Relaxed structures: TiGe2

In TiGe2, every Ti atom was replaced by Si, V or W. Each began in the structure of TiGe2, and the atoms and the lattice relaxed within its symmetry.

TiGe2 (Fddd), relaxed in PBEsol (GPAW):
{"group": "Fddd", "origin": 2, "cell": {"a": 5.002, "b": 8.525, "c": 8.727}, "sites": [["Ge", "16f", 0.125, 0.2942, 0.125], ["Ti", "8b", 0.125, 0.125, 0.625]]}

TiGe2 (Fddd), relaxed in optB88-vdW (Quantum ESPRESSO):
{"group": "Fddd", "origin": 2, "cell": {"a": 5.097, "b": 8.688, "c": 8.768}, "sites": [["Ge", "16f", 0.125, 0.2958, 0.125], ["Ti", "8b", 0.125, 0.125, 0.625]]}

TiGe2 (Fddd), relaxed in r2SCAN-L (VASP):
{"group": "Fddd", "origin": 2, "cell": {"a": 5.074, "b": 8.663, "c": 8.751}, "sites": [["Ge", "16f", 0.125, 0.2946, 0.125], ["Ti", "8b", 0.125, 0.125, 0.625]]}

SiGe2 (Fddd), unstable to distortion according to a learned potential, relaxed in PBEsol (GPAW):
{"group": "Fddd", "origin": 2, "cell": {"a": 5.515, "b": 8.159, "c": 9.269}, "sites": [["Ge", "16f", 0.125, 0.2999, 0.125], ["Si", "8b", 0.125, 0.125, 0.625]]}

VGe2 (Fddd), relaxed in PBEsol (GPAW):
{"group": "Fddd", "origin": 2, "cell": {"a": 4.785, "b": 8.375, "c": 8.592}, "sites": [["Ge", "16f", 0.125, 0.2911, 0.125], ["V", "8b", 0.125, 0.125, 0.625]]}

VGe2 (Fddd), relaxed in optB88-vdW (Quantum ESPRESSO):
{"group": "Fddd", "origin": 2, "cell": {"a": 4.886, "b": 8.558, "c": 8.581}, "sites": [["Ge", "16f", 0.125, 0.2928, 0.125], ["V", "8b", 0.125, 0.125, 0.625]]}

VGe2 (Fddd), relaxed in r2SCAN-L (VASP):
{"group": "Fddd", "origin": 2, "cell": {"a": 4.818, "b": 8.541, "c": 8.587}, "sites": [["Ge", "16f", 0.125, 0.289, 0.125], ["V", "8b", 0.125, 0.125, 0.625]]}

WGe2 (Fddd), unstable to distortion according to a learned potential, relaxed in PBEsol (GPAW):
{"group": "Fddd", "origin": 2, "cell": {"a": 4.769, "b": 8.254, "c": 9.139}, "sites": [["Ge", "16f", 0.125, 0.2899, 0.125], ["W", "8b", 0.125, 0.125, 0.625]]}

WGe2 (Fddd), unstable to distortion according to a learned potential, relaxed in optB88-vdW (Quantum ESPRESSO):
{"group": "Fddd", "origin": 2, "cell": {"a": 4.838, "b": 8.483, "c": 9.108}, "sites": [["Ge", "16f", 0.125, 0.2888, 0.125], ["W", "8b", 0.125, 0.125, 0.625]]}

WGe2 (Fddd), unstable to distortion according to a learned potential, relaxed in r2SCAN-L (VASP):
{"group": "Fddd", "origin": 2, "cell": {"a": 4.808, "b": 8.442, "c": 9.105}, "sites": [["Ge", "16f", 0.125, 0.288, 0.125], ["W", "8b", 0.125, 0.125, 0.625]]}

WGe2 (Fddd), held on the lattice of TiGe2, relaxed in PBEsol (GPAW):
{"group": "Fddd", "origin": 2, "cell": {"a": 5.002, "b": 8.524, "c": 8.727}, "sites": [["Ge", "16f", 0.125, 0.2904, 0.125], ["W", "8b", 0.125, 0.125, 0.625]]}

WGe2 (Fddd), held on the lattice of TiGe2, relaxed in optB88-vdW (Quantum ESPRESSO):
{"group": "Fddd", "origin": 2, "cell": {"a": 5.097, "b": 8.688, "c": 8.768}, "sites": [["Ge", "16f", 0.125, 0.2918, 0.125], ["W", "8b", 0.125, 0.125, 0.625]]}

WGe2 (Fddd), held on the lattice of TiGe2, relaxed in r2SCAN-L (VASP):
{"group": "Fddd", "origin": 2, "cell": {"a": 5.074, "b": 8.664, "c": 8.751}, "sites": [["Ge", "16f", 0.125, 0.2908, 0.125], ["W", "8b", 0.125, 0.125, 0.625]]}
